Relaxed structures: Co4Pd

Biaxial strain was applied to Co4Pd in the (100) plane. Positive strain is tensile. Indices refer to the conventional cell of the ordered crystal (I4/mmm). On the cubic axes of the simpler crystal in which Co and Pd aren't told apart, (100) is of the type {110}. The atoms and the rest of the lattice relaxed, so that the only stress is the imposed one.

Co4Pd (I4/mmm), spin-polarized, relaxed in PBEsol (Quantum ESPRESSO):
{"group": "I4/mmm", "cell": {"a": 2.567, "c": 17.255}, "sites": [["Co", "4e", 0, 0, 0.1104], ["Co", "4e", 0, 0, 0.298], ["Pd", "2b", 0, 0, 0.5]]}

Co4Pd (I4/mmm), -1.5% biaxial strain in the (100) plane, spin-polarized, relaxed in PBEsol (Quantum ESPRESSO):
{"group": "Immm", "cell": {"a": 2.528, "b": 2.598, "c": 17.007}, "sites": [["Co", "4i", 0, 0, 0.1105], ["Co", "4i", 0, 0, 0.2979], ["Pd", "2c", 0, 0, 0.5]]}

Co4Pd (I4/mmm), -0.75% biaxial strain in the (100) plane, spin-polarized, relaxed in PBEsol (Quantum ESPRESSO) (doubtful):
{"group": "Immm", "cell": {"a": 2.547, "b": 2.582, "c": 17.137}, "sites": [["Co", "4i", 0, 0, 0.1104], ["Co", "4i", 0, 0, 0.2979], ["Pd", "2c", 0, 0, 0.5]]}

Co4Pd (I4/mmm), +0.75% biaxial strain in the (100) plane, spin-polarized, relaxed in PBEsol (Quantum ESPRESSO):
{"group": "Immm", "cell": {"a": 2.553, "b": 2.586, "c": 17.396}, "sites": [["Co", "4i", 0, 0, 0.1102], ["Co", "4i", 0, 0, 0.298], ["Pd", "2c", 0, 0, 0.5]]}

Co4Pd (I4/mmm), +1.5% biaxial strain in the (100) plane, spin-polarized, relaxed in PBEsol (Quantum ESPRESSO):
{"group": "Immm", "cell": {"a": 2.54, "b": 2.605, "c": 17.525}, "sites": [["Co", "4i", 0, 0, 0.1101], ["Co", "4i", 0, 0, 0.298], ["Pd", "2c", 0, 0, 0.5]]}

Co4Pd (I4/mmm), +1.5% biaxial strain in the (100) plane, other dimensions held, spin-polarized, relaxed in PBEsol (Quantum ESPRESSO):
{"group": "Immm", "cell": {"a": 2.567, "b": 2.605, "c": 17.525}, "sites": [["Co", "4i", 0, 0, 0.1103], ["Co", "4i", 0, 0, 0.298], ["Pd", "2c", 0, 0, 0.5]]}
